Relaxed structures: Nb2GaC

In Nb2GaC, one C atom in 8 was replaced by O, S or Cl. All runs used one cell of 32 atoms, in which the atoms and the lattice relaxed.

O substituting for C in Nb2GaC (P63/mmc), 1 in 8, relaxed in r2SCAN:
{"group": "P-3m1", "cell": {"a": 6.253, "c": 13.603}, "sites": [["C", "1b", 0, 0, 0.5], ["C", "3e", 0, 0.5, 0], ["C", "3f", 0, 0.5, 0.5], ["Ga", "2d", "1/3", "2/3", 0.75], ["Ga", "6i", 0.1671, 0.3341, 0.2502], ["Nb", "2d", "1/3", "2/3", 0.0897], ["Nb", "2d", "1/3", "2/3", 0.4099], ["Nb", "6i", 0.1668, 0.3336, 0.5904], ["Nb", "6i", 0.1697, 0.3395, 0.9083], ["O", "1a", 0, 0, 0]]}

O substituting for C in Nb2GaC (P63/mmc), 1 in 8, relaxed in PBEsol:
{"group": "P-3m1", "cell": {"a": 6.223, "c": 13.486}, "sites": [["C", "1b", 0, 0, 0.5], ["C", "3e", 0, 0.5, 0], ["C", "3f", 0, 0.5, 0.5], ["Ga", "2d", "1/3", "2/3", 0.7505], ["Ga", "6i", 0.1669, 0.3338, 0.2501], ["Nb", "2d", "1/3", "2/3", 0.0896], ["Nb", "2d", "1/3", "2/3", 0.41], ["Nb", "6i", 0.1668, 0.3336, 0.5902], ["Nb", "6i", 0.1691, 0.3383, 0.9093], ["O", "1a", 0, 0, 0]]}

O substituting for C in Nb2GaC (P63/mmc), 1 in 8, relaxed in HSE06:
{"group": "P-3m1", "cell": {"a": 6.236, "c": 13.537}, "sites": [["C", "1b", 0, 0, 0.5], ["C", "3e", 0, 0.5, 0], ["C", "3f", 0, 0.5, 0.5], ["Ga", "2d", "1/3", "2/3", 0.7505], ["Ga", "6i", 0.1672, 0.3344, 0.25], ["Nb", "2d", "1/3", "2/3", 0.0887], ["Nb", "2d", "1/3", "2/3", 0.4107], ["Nb", "6i", 0.1668, 0.3335, 0.5896], ["Nb", "6i", 0.1694, 0.3389, 0.91], ["O", "1a", 0, 0, 0]]}

O substituting for C in Nb2GaC (P63/mmc), 1 in 8, relaxed in HSEsol:
{"group": "P-3m1", "cell": {"a": 6.197, "c": 13.449}, "sites": [["C", "1b", 0, 0, 0.5], ["C", "3e", 0, 0.5, 0], ["C", "3f", 0, 0.5, 0.5], ["Ga", "2d", "1/3", "2/3", 0.7506], ["Ga", "6i", 0.1671, 0.3341, 0.25], ["Nb", "2d", "1/3", "2/3", 0.0891], ["Nb", "2d", "1/3", "2/3", 0.4102], ["Nb", "6i", 0.1668, 0.3336, 0.59], ["Nb", "6i", 0.1691, 0.3382, 0.9097], ["O", "1a", 0, 0, 0]]}

S substituting for C in Nb2GaC (P63/mmc), 1 in 8, relaxed in r2SCAN:
{"group": "P-3m1", "cell": {"a": 6.378, "c": 13.445}, "sites": [["C", "1b", 0, 0, 0.5], ["C", "3e", 0, 0.5, 0], ["C", "3f", 0, 0.5, 0.5], ["Ga", "2d", "1/3", "2/3", 0.7451], ["Ga", "6i", 0.1704, 0.3409, 0.2513], ["Nb", "2d", "1/3", "2/3", 0.088], ["Nb", "2d", "1/3", "2/3", 0.4122], ["Nb", "6i", 0.1661, 0.3323, 0.5893], ["Nb", "6i", 0.176, 0.352, 0.9049], ["S", "1a", 0, 0, 0]]}

S substituting for C in Nb2GaC (P63/mmc), 1 in 8, relaxed in PBEsol:
{"group": "P-3m1", "cell": {"a": 6.327, "c": 13.395}, "sites": [["C", "1b", 0, 0, 0.5], ["C", "3e", 0, 0.5, 0], ["C", "3f", 0, 0.5, 0.5], ["Ga", "2d", "1/3", "2/3", 0.745], ["Ga", "6i", 0.1697, 0.3394, 0.2514], ["Nb", "2d", "1/3", "2/3", 0.0883], ["Nb", "2d", "1/3", "2/3", 0.4121], ["Nb", "6i", 0.1662, 0.3324, 0.5889], ["Nb", "6i", 0.1759, 0.3518, 0.9053], ["S", "1a", 0, 0, 0]]}

S substituting for C in Nb2GaC (P63/mmc), 1 in 8, relaxed in HSE06:
{"group": "P-3m1", "cell": {"a": 6.344, "c": 13.446}, "sites": [["C", "1b", 0, 0, 0.5], ["C", "3e", 0, 0.5, 0], ["C", "3f", 0, 0.5, 0.5], ["Ga", "2d", "1/3", "2/3", 0.7453], ["Ga", "6i", 0.17, 0.3399, 0.2512], ["Nb", "2d", "1/3", "2/3", 0.0872], ["Nb", "2d", "1/3", "2/3", 0.4129], ["Nb", "6i", 0.1662, 0.3324, 0.5882], ["Nb", "6i", 0.1759, 0.3517, 0.9062], ["S", "1a", 0, 0, 0]]}

S substituting for C in Nb2GaC (P63/mmc), 1 in 8, relaxed in HSEsol:
{"group": "P-3m1", "cell": {"a": 6.307, "c": 13.344}, "sites": [["C", "1b", 0, 0, 0.5], ["C", "3e", 0, 0.5, 0], ["C", "3f", 0, 0.5, 0.5], ["Ga", "2d", "1/3", "2/3", 0.7453], ["Ga", "6i", 0.17, 0.34, 0.2512], ["Nb", "2d", "1/3", "2/3", 0.0876], ["Nb", "2d", "1/3", "2/3", 0.4125], ["Nb", "6i", 0.1662, 0.3324, 0.5886], ["Nb", "6i", 0.1756, 0.3513, 0.9058], ["S", "1a", 0, 0, 0]]}

Cl substituting for C in Nb2GaC (P63/mmc), 1 in 8, relaxed in PBEsol:
{"group": "P-3m1", "cell": {"a": 6.316, "c": 13.425}, "sites": [["C", "1b", 0, 0, 0.5], ["C", "3e", 0, 0.5, 0], ["C", "3f", 0, 0.5, 0.5], ["Cl", "1a", 0, 0, 0], ["Ga", "2d", "1/3", "2/3", 0.7451], ["Ga", "6i", 0.1697, 0.3394, 0.2515], ["Nb", "2d", "1/3", "2/3", 0.0881], ["Nb", "2d", "1/3", "2/3", 0.4119], ["Nb", "6i", 0.1663, 0.3326, 0.589], ["Nb", "6i", 0.1772, 0.3544, 0.9048]]}

Cl substituting for C in Nb2GaC (P63/mmc), 1 in 8, relaxed in r2SCAN (second run):
{"group": "P-3m1", "cell": {"a": 6.256, "c": 13.939}, "sites": [["C", "1b", 0, 0, 0.5], ["C", "3e", 0, 0.5, 0], ["C", "3f", 0, 0.5, 0.5], ["Cl", "1a", 0, 0, 0], ["Ga", "2d", "1/3", "2/3", 0.7398], ["Ga", "6i", 0.1717, 0.3434, 0.2539], ["Nb", "2d", "1/3", "2/3", 0.0867], ["Nb", "2d", "1/3", "2/3", 0.4127], ["Nb", "6i", 0.1661, 0.3322, 0.5885], ["Nb", "6i", 0.1819, 0.3638, 0.8966]]}

Cl substituting for C in Nb2GaC (P63/mmc), 1 in 8, relaxed in HSE06:
{"group": "P-3m1", "cell": {"a": 6.331, "c": 13.489}, "sites": [["C", "1b", 0, 0, 0.5], ["C", "3e", 0, 0.5, 0], ["C", "3f", 0, 0.5, 0.5], ["Cl", "1a", 0, 0, 0], ["Ga", "2d", "1/3", "2/3", 0.7451], ["Ga", "6i", 0.1702, 0.3405, 0.2515], ["Nb", "2d", "1/3", "2/3", 0.0867], ["Nb", "2d", "1/3", "2/3", 0.4127], ["Nb", "6i", 0.1663, 0.3325, 0.5882], ["Nb", "6i", 0.1777, 0.3553, 0.9054]]}

Cl substituting for C in Nb2GaC (P63/mmc), 1 in 8, relaxed in HSEsol:
{"group": "P-3m1", "cell": {"a": 6.295, "c": 13.378}, "sites": [["C", "1b", 0, 0, 0.5], ["C", "3e", 0, 0.5, 0], ["C", "3f", 0, 0.5, 0.5], ["Cl", "1a", 0, 0, 0], ["Ga", "2d", "1/3", "2/3", 0.7454], ["Ga", "6i", 0.1701, 0.3403, 0.2515], ["Nb", "2d", "1/3", "2/3", 0.0872], ["Nb", "2d", "1/3", "2/3", 0.4122], ["Nb", "6i", 0.1663, 0.3326, 0.5888], ["Nb", "6i", 0.177, 0.354, 0.9053]]}
